Relaxed structures: CsKAgGaF6

In CsKAgGaF6, one Cs atom in 4 was replaced by Rb or Ba. All runs used one cell of 40 atoms, in which the atoms and the lattice relaxed.

CsKAgGaF6 (F-43m), relaxed in PBE (GPAW):
{"group": "F-43m", "cell": {"a": 8.854}, "sites": [["Ag", "4b", 0, 0, 0.5], ["Cs", "4d", 0.25, 0.25, 0.75], ["F", "24f", 0, 0, 0.2205], ["Ga", "4a", 0, 0, 0], ["K", "4c", 0.25, 0.25, 0.25]]}

Rb substituting for Cs in CsKAgGaF6 (F-43m), 1 in 4, relaxed in PBE (GPAW):
{"group": "P-43m", "cell": {"a": 8.831}, "sites": [["Ag", "4e", 0.2511, 0.2511, 0.7489], ["Cs", "3c", 0, 0.5, 0.5], ["F", "12i", 0.0267, 0.2466, 0.2466], ["F", "12i", 0.2479, 0.2479, 0.4686], ["Ga", "4e", 0.2474, 0.2474, 0.2474], ["K", "1b", 0.5, 0.5, 0.5], ["K", "3d", 0, 0, 0.5], ["Rb", "1a", 0, 0, 0]]}

Ba substituting for Cs in CsKAgGaF6 (F-43m), 1 in 4, spin-polarized, relaxed in PBE (GPAW):
{"group": "P-43m", "cell": {"a": 8.865}, "sites": [["Ag", "4e", 0.2601, 0.2601, 0.7399], ["Ba", "1a", 0, 0, 0], ["Cs", "3c", 0, 0.5, 0.5], ["F", "12i", 0.0186, 0.2328, 0.2328], ["F", "12i", 0.2384, 0.2384, 0.4606], ["Ga", "4e", 0.2402, 0.2402, 0.2402], ["K", "1b", 0.5, 0.5, 0.5], ["K", "3d", 0, 0, 0.5]]}
